Computed properties of Li2Au3Sn (C2/m)

The starting structure is that of Au5Sn (R32), with 2/5 of the Au replaced by Li in one ordered arrangement.

PBE: plane-wave DFT (VASP), gave the structure
SevenNet-0: machine-learned potential, relaxed for itself

Computing times, on virtual CPUs of a shared server
Method | k-points | One run
PBE (VASP) | 9×9×8 | 5.7 min on 2 CPUs
SevenNet-0 | n/a | under 1 s on 1 CPU
One run is the wall time to compute the 6-atom cell from scratch, at fixed geometry with those k-points, plus any analysis of its bands, orbitals and charges, which differs between methods.

The density of states is a broadened average over interpolated bands, and can be 20% or more from the value at the Fermi level itself.

data_Li2Au3Sn
_symmetry_space_group_name_H-M 'C2/m'
_symmetry_Int_Tables_number 12
_cell_length_a 9.719
_cell_length_b 4.184
_cell_length_c 5.725
_cell_angle_alpha 90
_cell_angle_beta 113.13
_cell_angle_gamma 90
loop_
_atom_site_label
_atom_site_fract_x
_atom_site_fract_y
_atom_site_fract_z
Li1 0.1573 0 0.8004
Sn1 0 0.5 0
Au1 0.1806 0 0.3124
Au2 0 0.5 0.5

At 0 K, SevenNet-0 finds no imaginary vibration in a supercell of 48 atoms.

Formation energy (eV/atom): PBE gives −0.419, SevenNet-0 gives −0.425
Volume per atom (Å³): PBE gives 17.84, SevenNet-0 gives 17.80
Bulk modulus (GPa): SevenNet-0 gives 57
Density of states at E_F (states/eV per atom): PBE gives 0.28

It has no band gap in PBE.